Relaxed structures: HfMoS2Te2

In HfMoS2Te2, every Mo atom was replaced by V or W. Each began in the structure of HfMoS2Te2, and the atoms and the lattice relaxed within its symmetry.

HfMoS2Te2 (P-6m2), relaxed in LDA (VASP):
{"group": "P-6m2", "cell": {"a": 3.473, "c": 12.581}, "sites": [["Hf", "1b", 0, 0, 0.5], ["Mo", "1c", "1/3", "2/3", 0], ["S", "2h", "1/3", "2/3", 0.377], ["Te", "2g", 0, 0, 0.1431]]}

HfMoS2Te2 (P-6m2), relaxed in vdW-DF2 (VASP):
{"group": "P-6m2", "cell": {"a": 3.661, "c": 13.767}, "sites": [["Hf", "1b", 0, 0, 0.5], ["Mo", "1c", "1/3", "2/3", 0], ["S", "2h", "1/3", "2/3", 0.386], ["Te", "2g", 0, 0, 0.1344]]}

HfMoS2Te2 (P-6m2), relaxed in rev-vdW-DF2 (CP2K):
{"group": "P-6m2", "cell": {"a": 3.554, "c": 13.103}, "sites": [["Hf", "1b", 0, 0, 0.5], ["Mo", "1c", "1/3", "2/3", 0], ["S", "2h", "1/3", "2/3", 0.3808], ["Te", "2g", 0, 0, 0.1405]]}

HfVS2Te2 (P-6m2), spin-polarized, relaxed in rVV10 (our DFT code):
{"group": "P-6m2", "cell": {"a": 3.598, "c": 13.029}, "sites": [["Hf", "1b", 0, 0, 0.5], ["S", "2h", "1/3", "2/3", 0.3798], ["Te", "2g", 0, 0, 0.1359], ["V", "1c", "1/3", "2/3", 0]]}

HfWS2Te2 (P-6m2), relaxed in r2SCAN+rVV10 (our DFT code):
{"group": "P-6m2", "cell": {"a": 3.528, "c": 13.242}, "sites": [["Hf", "1b", 0, 0, 0.5], ["S", "2h", "1/3", "2/3", 0.3825], ["Te", "2g", 0, 0, 0.1365], ["W", "1c", "1/3", "2/3", 0]]}

HfWS2Te2 (P-6m2), relaxed in vdW-DF2 (VASP):
{"group": "P-6m2", "cell": {"a": 3.661, "c": 13.767}, "sites": [["Hf", "1b", 0, 0, 0.5], ["S", "2h", "1/3", "2/3", 0.3859], ["Te", "2g", 0, 0, 0.1346], ["W", "1c", "1/3", "2/3", 0]]}

HfWS2Te2 (P-6m2), relaxed in rev-vdW-DF2 (CP2K):
{"group": "P-6m2", "cell": {"a": 3.548, "c": 13.102}, "sites": [["Hf", "1b", 0, 0, 0.5], ["S", "2h", "1/3", "2/3", 0.3807], ["Te", "2g", 0, 0, 0.1403], ["W", "1c", "1/3", "2/3", 0]]}

HfVS2Te2 (P-6m2), held on the lattice of HfMoS2Te2, spin-polarized, relaxed in r2SCAN+rVV10 (our DFT code):
{"group": "P-6m2", "cell": {"a": 3.529, "c": 13.247}, "sites": [["Hf", "1b", 0, 0, 0.5], ["S", "2h", "1/3", "2/3", 0.3826], ["Te", "2g", 0, 0, 0.133], ["V", "1c", "1/3", "2/3", 0]]}

HfVS2Te2 (P-6m2), held on the lattice of HfMoS2Te2, spin-polarized, relaxed in rVV10 (our DFT code):
{"group": "P-6m2", "cell": {"a": 3.575, "c": 13.192}, "sites": [["Hf", "1b", 0, 0, 0.5], ["S", "2h", "1/3", "2/3", 0.3808], ["Te", "2g", 0, 0, 0.1352], ["V", "1c", "1/3", "2/3", 0]]}
